Relaxed structures: GeO2

Films of GeO2 with (100) faces were cut to different thicknesses. Each has the bulk's composition, and bare surfaces. The in-plane lattice was held at the bulk's, and all atoms relaxed.

The (100) surface of GeO2 (P41212), 5.0 Å film, relaxed in HSE06:
12
Lattice="5.0913 0 0 0 7.228 0 0 0 16.3104" pbc="T T F"
O 4.261 5.762 6.981
O 1.716 6.887 6.981
O 3.973 1.534 7.083
O 1.427 3.887 7.083
Ge 0.802 5.491 7.495
Ge 3.348 7.158 7.495
Ge 4.289 1.877 8.816
Ge 1.744 3.544 8.816
O 3.664 0.273 9.227
O 1.119 5.148 9.227
O 0.83 2.148 9.329
O 3.376 3.273 9.329

The (100) surface of GeO2 (P41212), 5.0 Å film, relaxed in r2SCAN:
12
Lattice="4.9829 0 0 0 7.1137 0 0 0 16.3104" pbc="T T F"
O 3.999 5.599 7.045
O 1.508 6.85 7.045
O 3.843 1.511 7.063
O 1.352 3.824 7.063
Ge 0.667 5.391 7.541
Ge 3.158 7.058 7.541
Ge 4.316 1.834 8.77
Ge 1.824 3.501 8.77
O 3.631 0.268 9.248
O 1.14 5.068 9.248
O 0.983 2.042 9.265
O 3.475 3.293 9.265

The (100) surface of GeO2 (P41212), 5.0 Å film, relaxed in r2SCAN+rVV10:
12
Lattice="4.8955 0 0 0 7.0046 0 0 0 16.3104" pbc="T T F"
O 3.721 1.5 7.06
O 1.273 3.754 7.06
O 3.8 5.47 7.093
O 1.352 6.788 7.093
Ge 0.56 5.292 7.583
Ge 3.008 6.966 7.583
Ge 4.336 1.79 8.728
Ge 1.888 3.463 8.728
O 1.095 1.967 9.217
O 3.543 3.286 9.217
O 3.623 0.251 9.25
O 1.175 5.002 9.25

The (100) surface of GeO2 (P41212), 7.5 Å film, relaxed in HSE06:
18
Lattice="5.0913 0 0 0 7.228 0 0 0 18.8018" pbc="T T F"
O 4.287 5.763 6.971
O 1.741 6.887 6.971
Ge 0.713 5.74 7.798
Ge 3.259 6.909 7.798
O 4.041 1.22 7.913
O 1.495 4.201 7.913
Ge 4.659 1.899 9.401
O 1.307 1.954 9.401
Ge 2.113 3.522 9.401
O 3.853 3.467 9.401
O 2.848 6.282 9.401
O 0.302 6.367 9.401
O 4.041 1.22 10.889
O 1.495 4.201 10.889
Ge 0.713 5.74 11.004
Ge 3.259 6.909 11.004
O 4.287 5.763 11.831
O 1.741 6.887 11.831

The (100) surface of GeO2 (P41212), 7.5 Å film, relaxed in r2SCAN:
18
Lattice="4.9829 0 0 0 7.1137 0 0 0 18.8018" pbc="T T F"
O 4.12 5.628 6.968
O 1.628 6.821 6.968
Ge 0.654 5.617 7.796
Ge 3.145 6.832 7.796
O 3.982 1.232 7.9
O 1.49 4.103 7.9
O 1.407 1.874 9.401
Ge 4.646 1.85 9.401
Ge 2.154 3.485 9.401
O 3.898 3.462 9.401
O 2.759 6.182 9.401
O 0.267 6.267 9.401
O 3.982 1.232 10.902
O 1.49 4.103 10.902
Ge 0.654 5.617 11.006
Ge 3.145 6.832 11.006
O 4.12 5.628 11.834
O 1.628 6.821 11.834

The (100) surface of GeO2 (P41212), 7.5 Å film, relaxed in r2SCAN+rVV10:
18
Lattice="4.8955 0 0 0 7.0046 0 0 0 18.8018" pbc="T T F"
O 3.988 5.51 6.972
O 1.54 6.748 6.972
Ge 0.607 5.503 7.796
Ge 3.055 6.755 7.796
O 3.932 1.239 7.893
O 1.485 4.015 7.893
O 1.477 1.813 9.401
Ge 4.63 1.802 9.401
O 3.924 3.441 9.401
Ge 2.183 3.451 9.401
O 2.699 6.077 9.401
O 0.251 6.181 9.401
O 3.932 1.239 10.909
O 1.485 4.015 10.909
Ge 0.607 5.503 11.006
Ge 3.055 6.755 11.006
O 3.988 5.51 11.829
O 1.54 6.748 11.829

The (100) surface of GeO2 (P41212), 10.0 Å film, relaxed in HSE06:
24
Lattice="5.0913 0 0 0 7.228 0 0 0 21.2931" pbc="T T F"
O 3.004 1.711 7.092
O 4.161 5.93 7.234
O 1.323 4.041 7.368
O 1.56 6.836 7.55
Ge 3.201 0.08 7.757
Ge 0.585 5.496 8.009
Ge 2.181 2.798 8.23
O 1.064 1.976 9.291
O 3.53 3.261 9.281
O 3.823 0.397 9.361
O 0.599 5.301 9.721
Ge 4.523 1.927 9.869
Ge 0.569 5.541 11.424
O 4.493 1.687 11.572
O 1.268 4.011 11.932
O 4.028 5.59 12.002
O 1.561 6.875 12.012
Ge 2.91 6.412 13.064
Ge 4.507 1.882 13.285
Ge 1.89 3.694 13.536
O 3.531 3.222 13.743
O 3.768 0.427 13.925
O 0.93 2.316 14.06
O 2.087 5.325 14.201

The (100) surface of GeO2 (P41212), 10.0 Å film, relaxed in r2SCAN:
24
Lattice="4.9829 0 0 0 7.1137 0 0 0 21.2931" pbc="T T F"
O 2.927 1.695 7.061
O 1.222 3.968 7.342
O 3.897 5.722 7.28
O 1.358 6.789 7.529
Ge 3.028 0.069 7.751
Ge 0.466 5.393 8.033
Ge 2.152 2.797 8.22
O 3.545 3.272 9.216
O 3.754 0.364 9.325
O 1.138 1.955 9.385
O 0.719 5.211 9.736
Ge 4.453 1.892 9.859
Ge 0.53 5.449 11.434
O 4.263 1.654 11.557
O 3.845 5.512 11.908
O 1.229 3.92 11.968
O 1.438 6.829 12.077
Ge 2.831 6.353 13.073
Ge 4.517 1.836 13.26
Ge 1.955 3.626 13.542
O 3.624 3.232 13.764
O 3.761 0.411 13.951
O 1.086 2.165 14.014
O 2.056 5.252 14.232

The (100) surface of GeO2 (P41212), 10.0 Å film, relaxed in r2SCAN+rVV10:
24
Lattice="4.8955 0 0 0 7.0046 0 0 0 21.2931" pbc="T T F"
O 2.868 1.682 7.062
O 1.123 3.896 7.329
O 3.689 5.567 7.32
O 1.2 6.725 7.516
Ge 2.879 0.064 7.762
Ge 0.362 5.299 8.053
Ge 2.104 2.788 8.222
O 3.507 3.262 9.206
O 3.653 0.332 9.326
O 1.144 1.919 9.42
O 0.774 5.14 9.733
Ge 4.365 1.852 9.865
Ge 0.531 5.355 11.429
O 4.122 1.637 11.561
O 3.751 5.421 11.873
O 1.243 3.834 11.968
O 1.389 6.764 12.087
Ge 2.791 6.29 13.072
Ge 4.533 1.797 13.24
Ge 2.016 3.567 13.531
O 3.696 3.222 13.777
O 3.772 0.394 13.964
O 1.206 2.065 13.973
O 2.028 5.184 14.231

The (100) surface of GeO2 (P41212), 12.5 Å film, relaxed in HSE06:
30
Lattice="5.0913 0 0 0 7.228 0 0 0 23.7844" pbc="T T F"
O 2.913 1.241 7.114
O 1.299 3.659 7.44
O 4.165 5.493 7.355
O 1.552 6.422 7.887
Ge 3.206 6.881 7.852
Ge 2.198 2.41 8.243
Ge 0.555 5.055 8.211
O 3.634 2.914 9.14
O 4.009 0.044 9.353
O 1.166 1.723 9.482
Ge 4.576 1.625 9.882
O 0.547 4.764 9.926
Ge 0.962 5.39 11.506
O 2.033 6.768 11.476
O 4.262 1.459 11.587
O 1.716 3.962 12.198
Ge 3.507 0.031 12.279
O 4.579 5.881 12.309
O 3.093 0.657 13.858
Ge 2.03 3.796 13.902
O 3.712 3.698 14.302
O 1.463 5.377 14.432
O 1.088 2.507 14.644
Ge 4.744 3.011 15.541
Ge 3.101 0.366 15.573
Ge 0.661 5.768 15.932
O 4.098 6.227 15.898
O 3.844 1.762 16.345
O 1.62 7.156 16.43
O 0.367 4.18 16.671

The (100) surface of GeO2 (P41212), 12.5 Å film, relaxed in PBEsol:
30
Lattice="4.9827 0 0 0 7.1899 0 0 0 23.7844" pbc="T T F"
O 2.9 1.231 7.061
O 1.26 3.638 7.37
O 3.947 5.362 7.382
O 1.385 6.447 7.834
Ge 3.078 6.832 7.855
Ge 2.196 2.419 8.197
Ge 0.491 4.997 8.216
O 3.656 2.94 9.078
O 3.909 7.187 9.376
O 1.247 1.671 9.488
Ge 4.526 1.598 9.855
O 0.649 4.651 9.926
Ge 0.939 5.339 11.522
O 1.889 6.82 11.52
O 4.213 1.484 11.577
O 1.721 3.908 12.208
Ge 3.431 0.054 12.263
O 4.381 5.763 12.265
O 3.14 0.741 13.859
Ge 2.035 3.795 13.929
O 3.738 3.721 14.296
O 1.418 5.395 14.409
O 1.165 2.453 14.707
Ge 2.982 0.396 15.569
Ge 4.687 2.974 15.587
Ge 0.586 5.75 15.929
O 3.877 6.136 15.95
O 1.455 0.03 16.403
O 3.752 1.755 16.414
O 0.409 4.162 16.723

The (100) surface of GeO2 (P41212), 12.5 Å film, relaxed in r2SCAN:
30
Lattice="4.9829 0 0 0 7.1137 0 0 0 23.7844" pbc="T T F"
O 2.902 1.229 7.067
O 1.259 3.603 7.381
O 3.96 5.315 7.376
O 1.402 6.377 7.849
Ge 3.082 6.763 7.848
Ge 2.198 2.4 8.201
Ge 0.488 4.95 8.211
O 3.642 2.913 9.089
O 3.905 0.015 9.359
O 1.231 1.673 9.477
Ge 4.527 1.593 9.865
O 0.635 4.628 9.917
Ge 0.939 5.279 11.511
O 1.909 6.734 11.524
O 4.209 1.471 11.574
O 1.717 3.865 12.21
Ge 3.43 0.057 12.273
O 4.4 5.715 12.26
O 3.126 0.708 13.867
Ge 2.035 3.742 13.92
O 3.723 3.663 14.308
O 1.413 5.32 14.426
O 1.15 2.422 14.695
Ge 2.98 0.385 15.573
Ge 4.69 2.935 15.584
Ge 0.591 5.686 15.937
O 3.894 6.072 15.935
O 1.469 0.02 16.408
O 3.751 1.732 16.404
O 0.411 4.106 16.717

The (100) surface of GeO2 (P41212), 12.5 Å film, relaxed in r2SCAN+rVV10:
30
Lattice="4.8955 0 0 0 7.0046 0 0 0 23.7844" pbc="T T F"
O 2.913 1.273 7.072
O 1.214 3.57 7.345
O 3.797 5.211 7.403
O 1.288 6.358 7.769
Ge 2.979 6.697 7.85
Ge 2.19 2.433 8.201
Ge 0.441 4.9 8.195
O 3.623 2.941 9.112
O 3.8 0.018 9.381
O 1.258 1.647 9.473
Ge 4.469 1.585 9.877
O 0.78 4.581 9.874
Ge 0.936 5.187 11.503
O 4.158 1.483 11.587
O 1.807 6.7 11.622
O 1.71 3.77 12.197
O 4.254 5.558 12.163
Ge 3.383 0.067 12.281
O 3.227 0.673 13.911
Ge 2.022 3.669 13.908
O 3.705 3.607 14.311
O 1.352 5.236 14.404
O 1.176 2.312 14.672
Ge 2.888 0.353 15.59
Ge 4.638 2.82 15.583
Ge 0.531 5.561 15.934
O 3.735 5.9 16.015
O 1.349 0.043 16.382
O 3.661 1.683 16.439
O 0.466 3.981 16.712
